Relaxed structures: ZnO

In ZnO, one Zn atom in 16 was replaced by Mg, Ni or Ga. All runs used one cell of 32 atoms, in which the atoms and the lattice relaxed.

ZnO (I4cm), relaxed in r2SCAN (our DFT code):
{"group": "I4cm", "cell": {"a": 6.388, "c": 5.189}, "sites": [["O", "8c", 0.1503, 0.3497, 0.8792], ["Zn", "8c", 0.1506, 0.3494, 0.4988]]}

ZnO (I4cm), relaxed in PBEsol (our DFT code):
{"group": "I4cm", "cell": {"a": 6.376, "c": 5.196}, "sites": [["O", "8c", 0.1503, 0.3497, 0.8786], ["Zn", "8c", 0.1506, 0.3494, 0.4994]]}

ZnO (I4cm), relaxed in r2SCAN+rVV10 (our DFT code):
{"group": "I4cm", "cell": {"a": 6.372, "c": 5.171}, "sites": [["O", "8c", 0.1502, 0.3498, 0.8793], ["Zn", "8c", 0.1507, 0.3493, 0.4987]]}

ZnO (I4cm), relaxed in WC (SIESTA):
{"group": "I4cm", "cell": {"a": 6.384, "c": 5.149}, "sites": [["O", "8c", 0.1501, 0.3499, 0.88], ["Zn", "8c", 0.1506, 0.3494, 0.498]]}

Mg substituting for Zn in ZnO (I4cm), 1 in 16, relaxed in r2SCAN (our DFT code):
32
Lattice="6.3936 0.0045 5.182 6.3926 0.0035 -5.1807 0.0035 6.3926 -5.1807" pbc="T T T"
O 7.365 2.251 -5.8
O 5.445 4.171 -5.8
O 2.234 5.429 -5.803
O 8.633 5.438 -5.802
Zn 5.431 2.236 -5.192
Mg 7.345 4.151 -5.195
Zn 4.156 5.427 -5.191
Zn 10.549 5.439 -5.193
O 8.629 0.97 -3.216
O 5.434 2.24 -3.216
O 0.965 4.159 -3.197
O 7.357 4.163 -3.23
O 4.164 5.435 -3.216
O 10.55 5.438 -3.216
Zn 4.159 0.964 -2.601
Zn 7.36 2.246 -2.593
Zn 5.441 4.165 -2.593
Zn 11.817 4.164 -2.594
Zn 2.244 5.439 -2.59
Zn 8.625 5.431 -2.595
O 4.156 0.962 -0.626
O 10.558 0.974 -0.629
O 7.357 2.242 -0.62
O 5.437 4.162 -0.62
Zn 2.229 0.958 -0.011
Zn 8.63 0.962 -0.012
Zn 5.43 2.236 -0.011
Zn 7.357 4.162 0.009
O 8.629 0.963 1.965
O 5.435 2.24 1.965
Zn 4.16 0.966 2.579
Zn 7.355 2.23 2.587

Mg substituting for Zn in ZnO (I4cm), 1 in 16, relaxed in PBEsol (our DFT code):
32
Lattice="6.3836 0.0064 5.19 6.3818 0.0046 -5.1878 0.0046 6.3818 -5.1878" pbc="T T T"
Zn 8.624 5.435 -7.779
O 7.351 2.243 -5.812
O 5.431 4.162 -5.812
O 2.231 5.419 -5.813
O 8.624 5.435 -5.814
Zn 5.421 2.232 -5.196
Mg 7.334 4.146 -5.2
Zn 4.149 5.418 -5.196
Zn 10.535 5.434 -5.197
O 8.616 0.971 -3.224
O 5.426 2.238 -3.223
O 0.964 4.152 -3.203
O 7.346 4.158 -3.231
O 4.159 5.428 -3.224
O 10.534 5.432 -3.223
Zn 4.153 0.964 -2.602
Zn 7.349 2.245 -2.592
Zn 5.433 4.16 -2.592
Zn 11.797 4.158 -2.594
Zn 8.613 5.424 -2.594
O 4.149 0.961 -0.631
O 10.541 0.976 -0.633
O 7.345 2.24 -0.622
O 5.429 4.156 -0.622
Zn 2.225 0.955 -0.008
Zn 8.618 0.964 -0.009
Zn 5.421 2.233 -0.009
Zn 7.345 4.156 0.014
O 8.616 0.963 1.965
O 5.427 2.238 1.964
Zn 4.154 0.966 2.585
Zn 7.342 2.227 2.594

Mg substituting for Zn in ZnO (I4cm), 1 in 16, relaxed in r2SCAN+rVV10 (our DFT code):
32
Lattice="6.3777 0.0046 5.1647 6.3764 0.0033 -5.163 0.0033 6.3764 -5.163" pbc="T T T"
O 7.346 2.245 -5.78
O 5.432 4.159 -5.78
O 2.229 5.415 -5.783
O 8.612 5.425 -5.78
Zn 5.417 2.23 -5.175
Mg 7.328 4.141 -5.178
Zn 4.146 5.412 -5.174
Zn 10.524 5.425 -5.176
O 8.608 0.966 -3.204
O 5.421 2.235 -3.204
O 0.961 4.148 -3.185
O 7.338 4.151 -3.219
O 4.153 5.422 -3.204
O 10.523 5.425 -3.204
Zn 4.149 0.963 -2.593
Zn 7.342 2.24 -2.584
Zn 5.426 4.156 -2.584
Zn 11.786 4.153 -2.586
Zn 2.237 5.424 -2.582
Zn 8.603 5.416 -2.587
O 4.145 0.958 -0.623
O 10.531 0.971 -0.626
O 7.338 2.237 -0.616
O 5.424 4.151 -0.616
Zn 2.222 0.956 -0.011
Zn 8.608 0.961 -0.013
Zn 5.416 2.229 -0.012
Zn 7.339 4.152 0.009
O 8.608 0.96 1.959
O 5.422 2.235 1.959
Zn 4.151 0.964 2.569
Zn 7.337 2.223 2.577

Mg substituting for Zn in ZnO (I4cm), 1 in 16, relaxed in HSE06 (our DFT code):
32
Lattice="6.4102 0.003 5.2056 6.4096 0.0024 -5.2049 0.0024 6.4096 -5.2049" pbc="T T T"
Zn 8.66 5.456 -7.803
O 7.386 2.256 -5.829
O 5.46 4.182 -5.829
O 2.239 5.442 -5.834
O 8.65 5.446 -5.829
Zn 5.446 2.242 -5.214
Mg 7.361 4.157 -5.218
Zn 4.166 5.444 -5.213
Zn 10.573 5.451 -5.214
O 7.377 4.173 -3.252
O 8.651 0.971 -3.233
O 5.446 2.243 -3.234
O 0.968 4.172 -3.217
O 4.175 5.447 -3.233
O 10.578 5.448 -3.233
Zn 4.167 0.964 -2.61
Zn 7.377 2.252 -2.605
Zn 5.456 4.173 -2.605
Zn 11.851 4.172 -2.603
Zn 8.648 5.444 -2.608
O 4.169 0.966 -0.631
O 10.585 0.974 -0.634
O 7.377 2.245 -0.627
O 5.449 4.174 -0.627
Zn 2.238 0.96 -0.008
Zn 8.653 0.96 -0.009
Zn 5.447 2.243 -0.008
Zn 7.374 4.17 0.009
O 8.649 0.965 1.972
O 5.448 2.244 1.973
Zn 4.169 0.966 2.594
Zn 7.373 2.238 2.602

Mg substituting for Zn in ZnO (I4cm), 1 in 16, relaxed in WC (SIESTA):
32
Lattice="6.3962 0.0097 5.1441 6.3933 0.0068 -5.1406 0.0068 6.3933 -5.1406" pbc="T T T"
O 7.36 2.248 -5.751
O 5.441 4.167 -5.751
O 2.229 5.423 -5.75
O 8.653 5.46 -5.752
Zn 5.434 2.24 -5.153
Mg 7.358 4.165 -5.158
Zn 4.146 5.419 -5.157
Zn 10.568 5.458 -5.159
O 8.637 0.977 -3.188
O 5.438 2.245 -3.183
O 0.969 4.162 -3.163
O 7.361 4.167 -3.183
O 4.17 5.444 -3.188
O 10.557 5.45 -3.187
Zn 4.161 0.968 -2.583
Zn 7.362 2.248 -2.575
Zn 5.441 4.169 -2.575
Zn 11.824 4.174 -2.576
Zn 2.252 5.445 -2.575
Zn 8.635 5.441 -2.575
O 4.148 0.955 -0.616
O 10.565 0.985 -0.624
O 7.352 2.243 -0.608
O 5.437 4.159 -0.608
Zn 2.219 0.946 -0.016
Zn 8.644 0.981 -0.018
Zn 5.424 2.231 -0.018
Zn 7.351 4.158 0.011
O 8.637 0.971 1.954
O 5.444 2.251 1.951
Zn 4.167 0.974 2.548
Zn 7.36 2.237 2.564

Ni substituting for Zn in ZnO (I4cm), 1 in 16, spin-polarized, relaxed in r2SCAN (our DFT code):
32
Lattice="6.4036 0.0154 5.155 6.4012 0.013 -5.1522 0.013 6.4012 -5.1522" pbc="T T T"
Zn 8.657 5.463 -7.714
O 7.331 2.236 -5.752
O 5.431 4.137 -5.752
O 2.247 5.441 -5.791
O 8.673 5.478 -5.731
Ni 7.37 4.176 -5.27
Zn 4.172 5.44 -5.161
Zn 10.601 5.473 -5.153
Zn 5.431 2.237 -5.119
O 7.369 4.175 -3.282
O 8.644 0.976 -3.188
O 5.439 2.245 -3.155
O 0.973 4.167 -3.159
O 4.171 5.449 -3.188
O 10.577 5.461 -3.18
Zn 4.159 0.964 -2.567
Zn 7.382 2.275 -2.603
Zn 5.469 4.188 -2.603
Zn 11.834 4.174 -2.573
Zn 8.633 5.439 -2.62
O 4.163 0.969 -0.596
O 10.571 0.989 -0.616
O 7.383 2.276 -0.623
O 5.47 4.189 -0.623
Zn 2.233 0.965 -0.009
Zn 8.654 1.006 -0.001
Zn 5.451 2.257 -0.032
Zn 7.384 4.19 0.016
O 5.446 2.252 1.945
O 8.643 0.982 1.972
Zn 4.172 0.978 2.563
Zn 7.355 2.239 2.579

Ni substituting for Zn in ZnO (I4cm), 1 in 16, spin-polarized, relaxed in PBEsol (our DFT code):
32
Lattice="6.3904 0.0206 5.1748 6.3759 0.0061 -5.1569 0.0061 6.3759 -5.1569" pbc="T T T"
Zn 8.616 5.431 -7.694
O 7.298 2.23 -5.76
O 5.415 4.113 -5.76
O 2.238 5.423 -5.805
O 8.623 5.438 -5.71
Ni 7.334 4.149 -5.265
Zn 4.156 5.417 -5.156
Zn 5.4 2.215 -5.12
Zn 10.56 5.443 -5.138
O 7.351 4.166 -3.298
O 8.61 0.963 -3.187
O 5.422 2.237 -3.162
O 0.968 4.153 -3.175
O 4.148 5.425 -3.187
O 10.546 5.443 -3.17
Zn 4.146 0.961 -2.559
Zn 7.358 2.266 -2.597
Zn 5.451 4.173 -2.597
Zn 11.802 4.159 -2.559
Zn 8.606 5.421 -2.607
O 4.152 0.967 -0.593
O 10.531 0.976 -0.61
O 7.362 2.269 -0.623
O 5.454 4.177 -0.623
Zn 2.226 0.965 0.001
Zn 8.622 0.999 0.019
Zn 5.436 2.252 -0.017
Zn 7.365 4.18 0.027
O 8.622 0.985 1.987
O 5.433 2.248 1.957
Zn 4.16 0.975 2.576
Zn 7.338 2.241 2.598

Ni substituting for Zn in ZnO (I4cm), 1 in 16, spin-polarized, relaxed in r2SCAN+rVV10 (our DFT code):
32
Lattice="6.3882 0.0159 5.1355 6.3852 0.0129 -5.132 0.0129 6.3852 -5.132" pbc="T T T"
Zn 8.635 5.449 -7.683
O 2.242 5.428 -5.768
O 7.31 2.23 -5.728
O 5.416 4.124 -5.728
O 8.652 5.466 -5.705
Ni 7.353 4.167 -5.256
Zn 5.415 2.229 -5.097
Zn 4.162 5.425 -5.142
Zn 10.577 5.459 -5.133
O 7.35 4.164 -3.273
O 8.623 0.973 -3.174
O 4.159 5.437 -3.174
O 10.55 5.449 -3.165
O 5.426 2.24 -3.138
O 0.97 4.156 -3.142
Zn 4.149 0.963 -2.557
Zn 7.367 2.27 -2.595
Zn 5.457 4.181 -2.595
Zn 11.803 4.163 -2.563
Zn 8.61 5.424 -2.612
O 4.152 0.966 -0.591
O 10.545 0.986 -0.613
O 7.366 2.273 -0.619
O 5.459 4.18 -0.619
Zn 2.226 0.963 -0.01
Zn 8.632 1.006 -0.001
Zn 5.438 2.252 -0.036
Zn 7.368 4.182 0.018
O 5.434 2.248 1.937
O 8.623 0.979 1.967
Zn 4.163 0.977 2.55
Zn 7.336 2.231 2.569

Ni substituting for Zn in ZnO (I4cm), 1 in 16, spin-polarized, relaxed in HSE06 (our DFT code):
32
Lattice="6.4212 0.0148 5.1877 6.4166 0.0102 -5.1822 0.0102 6.4166 -5.1822" pbc="T T T"
Zn 8.679 5.475 -7.758
O 7.356 2.241 -5.793
O 5.444 4.153 -5.793
O 2.249 5.452 -5.822
O 8.687 5.484 -5.771
Ni 7.378 4.175 -5.275
Zn 5.446 2.243 -5.155
Zn 4.178 5.455 -5.187
Zn 10.618 5.482 -5.179
O 7.391 4.187 -3.287
O 8.664 0.98 -3.21
O 5.452 2.249 -3.185
O 0.976 4.179 -3.184
O 4.183 5.461 -3.21
O 10.605 5.472 -3.202
Zn 4.169 0.965 -2.582
Zn 7.396 2.277 -2.61
Zn 5.481 4.193 -2.61
Zn 11.867 4.182 -2.586
Zn 8.659 5.456 -2.622
O 4.176 0.973 -0.607
O 10.599 0.99 -0.621
O 7.4 2.275 -0.626
O 5.478 4.197 -0.626
Zn 2.241 0.965 -0.005
Zn 8.675 0.998 0.003
Zn 5.465 2.262 -0.023
Zn 7.398 4.195 0.018
O 8.665 0.985 1.981
O 5.459 2.256 1.958
Zn 4.181 0.977 2.584
Zn 7.375 2.247 2.596

Ni substituting for Zn in ZnO (I4cm), 1 in 16, spin-polarized, relaxed in WC (SIESTA):
32
Lattice="6.401 0.0174 5.1077 6.3929 0.0093 -5.0979 0.0093 6.3929 -5.0979" pbc="T T T"
Zn 8.644 5.452 -7.594
O 7.307 2.23 -5.679
O 5.421 4.116 -5.679
O 2.242 5.433 -5.745
O 8.655 5.463 -5.62
Ni 7.358 4.166 -5.238
Zn 5.413 2.222 -5.056
Zn 4.156 5.423 -5.112
Zn 10.599 5.471 -5.092
O 7.358 4.166 -3.274
O 8.629 0.96 -3.145
O 5.432 2.24 -3.101
O 0.975 4.166 -3.115
O 4.152 5.437 -3.145
O 10.569 5.458 -3.128
Zn 7.38 2.275 -2.587
Zn 5.467 4.188 -2.587
Zn 8.619 5.427 -2.614
Zn 4.151 0.959 -2.529
Zn 11.829 4.171 -2.538
O 4.157 0.965 -0.567
O 10.557 0.982 -0.614
O 7.384 2.282 -0.615
O 5.474 4.193 -0.615
Zn 2.222 0.955 -0.014
Zn 8.653 1.015 0.006
Zn 5.452 2.26 -0.046
Zn 7.381 4.189 0.023
O 5.45 2.258 1.925
O 8.64 0.985 1.969
Zn 4.172 0.98 2.511
Zn 7.353 2.245 2.56

Ga substituting for Zn in ZnO (I4cm), 1 in 16, relaxed in r2SCAN (our DFT code):
32
Lattice="6.3897 -0.0136 5.2086 6.3943 -0.009 -5.2142 -0.009 6.3943 -5.2142" pbc="T T T"
O 2.235 5.436 -5.854
O 7.398 2.326 -5.815
O 5.528 4.196 -5.815
O 8.556 5.355 -5.833
Zn 5.395 2.193 -5.229
Ga 7.334 4.133 -5.216
Zn 4.163 5.445 -5.217
Zn 10.556 5.406 -5.204
O 5.428 2.226 -3.266
O 7.349 4.148 -3.348
O 8.62 0.944 -3.247
O 0.954 4.155 -3.237
O 4.146 5.418 -3.247
O 10.533 5.408 -3.235
Zn 4.158 0.956 -2.602
Zn 7.325 2.184 -2.603
Zn 5.385 4.123 -2.603
Zn 11.821 4.15 -2.635
Zn 2.228 5.43 -2.638
Zn 8.614 5.412 -2.605
O 10.516 0.911 -0.644
O 4.164 0.963 -0.632
O 7.349 2.225 -0.643
O 5.426 4.148 -0.643
Zn 2.252 0.97 -0.003
Zn 8.616 0.96 0.011
Zn 5.432 2.23 0.017
Zn 7.352 4.15 -0.006
O 8.618 0.937 1.98
O 5.432 2.231 2.001
Zn 4.152 0.95 2.587
Zn 7.36 2.225 2.579

Ga substituting for Zn in ZnO (I4cm), 1 in 16, relaxed in PBEsol (our DFT code):
32
Lattice="6.3784 -0.012 5.2178 6.3825 -0.0079 -5.2228 -0.0079 6.3825 -5.2228" pbc="T T T"
O 2.231 5.426 -5.867
O 7.38 2.313 -5.83
O 5.508 4.185 -5.83
O 8.546 5.351 -5.847
Zn 5.385 2.189 -5.233
Ga 7.32 4.125 -5.223
Zn 4.155 5.437 -5.221
Zn 10.539 5.4 -5.208
O 8.604 0.945 -3.255
O 5.418 2.223 -3.272
O 7.337 4.142 -3.348
O 4.14 5.409 -3.255
O 0.953 4.148 -3.245
O 10.516 5.401 -3.243
Zn 4.15 0.955 -2.602
Zn 7.312 2.183 -2.604
Zn 5.378 4.117 -2.604
Zn 11.8 4.143 -2.636
Zn 2.226 5.421 -2.639
Zn 8.601 5.406 -2.606
O 10.499 0.913 -0.649
O 4.158 0.963 -0.636
O 7.338 2.222 -0.647
O 5.417 4.143 -0.647
Zn 2.25 0.967 0.001
Zn 8.603 0.961 0.014
Zn 5.424 2.228 0.019
Zn 7.339 4.144 -0.003
O 8.604 0.938 1.98
O 5.422 2.227 1.999
Zn 4.144 0.949 2.594
Zn 7.346 2.222 2.587

Ga substituting for Zn in ZnO (I4cm), 1 in 16, relaxed in r2SCAN+rVV10 (our DFT code):
32
Lattice="6.3731 -0.0131 5.1909 6.3769 -0.0093 -5.1956 -0.0093 6.3769 -5.1956" pbc="T T T"
O 7.378 2.32 -5.794
O 5.513 4.185 -5.794
O 8.536 5.343 -5.811
O 2.229 5.422 -5.83
Zn 5.38 2.187 -5.215
Ga 7.316 4.123 -5.197
Zn 4.152 5.428 -5.2
Zn 10.528 5.39 -5.185
O 5.414 2.221 -3.256
O 7.328 4.135 -3.332
O 8.597 0.942 -3.235
O 0.95 4.143 -3.222
O 4.135 5.404 -3.235
O 10.502 5.394 -3.221
Zn 4.148 0.955 -2.594
Zn 7.305 2.177 -2.594
Zn 5.371 4.112 -2.594
Zn 11.787 4.14 -2.625
Zn 2.222 5.415 -2.629
Zn 8.589 5.396 -2.594
O 10.487 0.908 -0.641
O 4.152 0.959 -0.629
O 7.329 2.22 -0.639
O 5.413 4.135 -0.639
Zn 2.244 0.968 -0.005
Zn 8.593 0.958 0.01
Zn 5.416 2.223 0.018
Zn 7.333 4.14 -0.004
O 8.596 0.932 1.975
O 5.419 2.226 1.997
Zn 4.142 0.948 2.576
Zn 7.342 2.217 2.571

Ga substituting for Zn in ZnO (I4cm), 1 in 16, relaxed in HSE06 (our DFT code):
32
Lattice="6.4089 -0.0154 5.231 6.4161 -0.0082 -5.2398 -0.0082 6.4161 -5.2398" pbc="T T T"
O 8.579 5.367 -5.863
O 2.242 5.454 -5.888
O 7.424 2.336 -5.842
O 5.549 4.212 -5.842
Zn 5.413 2.201 -5.245
Ga 7.356 4.144 -5.242
Zn 10.589 5.423 -5.229
Zn 4.176 5.466 -5.241
O 7.375 4.163 -3.372
O 8.646 0.944 -3.266
O 5.446 2.234 -3.279
O 0.957 4.169 -3.261
O 4.156 5.434 -3.266
O 10.573 5.425 -3.255
Zn 4.171 0.959 -2.612
Zn 7.352 2.194 -2.618
Zn 5.406 4.14 -2.618
Zn 11.861 4.158 -2.648
Zn 2.234 5.446 -2.649
Zn 8.647 5.434 -2.624
O 7.374 2.231 -0.653
O 5.443 4.162 -0.653
O 10.55 0.914 -0.648
O 4.178 0.966 -0.637
Zn 2.262 0.972 -0.001
Zn 8.643 0.961 0.011
Zn 5.451 2.239 0.014
Zn 7.375 4.163 -0.011
O 8.646 0.945 1.985
O 5.446 2.234 2.003
Zn 4.163 0.95 2.603
Zn 7.378 2.233 2.592

Ga substituting for Zn in ZnO (I4cm), 1 in 16, relaxed in WC (SIESTA):
32
Lattice="6.3871 -0.0073 5.1776 6.3919 -0.0024 -5.1835 -0.0024 6.3919 -5.1835" pbc="T T T"
O 7.373 2.302 -5.786
O 5.499 4.176 -5.786
O 2.243 5.441 -5.818
O 8.576 5.379 -5.8
Zn 5.391 2.194 -5.21
Ga 7.338 4.141 -5.184
Zn 4.168 5.449 -5.189
Zn 10.564 5.425 -5.174
O 7.346 4.149 -3.293
O 8.614 0.949 -3.226
O 5.426 2.229 -3.249
O 0.955 4.152 -3.217
O 4.146 5.417 -3.226
O 10.54 5.425 -3.211
Zn 4.16 0.963 -2.58
Zn 7.317 2.186 -2.591
Zn 5.383 4.12 -2.591
Zn 11.819 4.155 -2.625
Zn 2.231 5.428 -2.629
Zn 8.622 5.424 -2.597
O 10.513 0.921 -0.65
O 4.169 0.972 -0.618
O 7.354 2.238 -0.635
O 5.435 4.157 -0.635
Zn 2.255 0.973 -0.005
Zn 8.624 0.975 0.009
Zn 5.44 2.243 0.021
Zn 7.359 4.162 -0.011
O 8.624 0.951 1.973
O 5.431 2.234 1.992
Zn 4.149 0.952 2.557
Zn 7.355 2.229 2.559
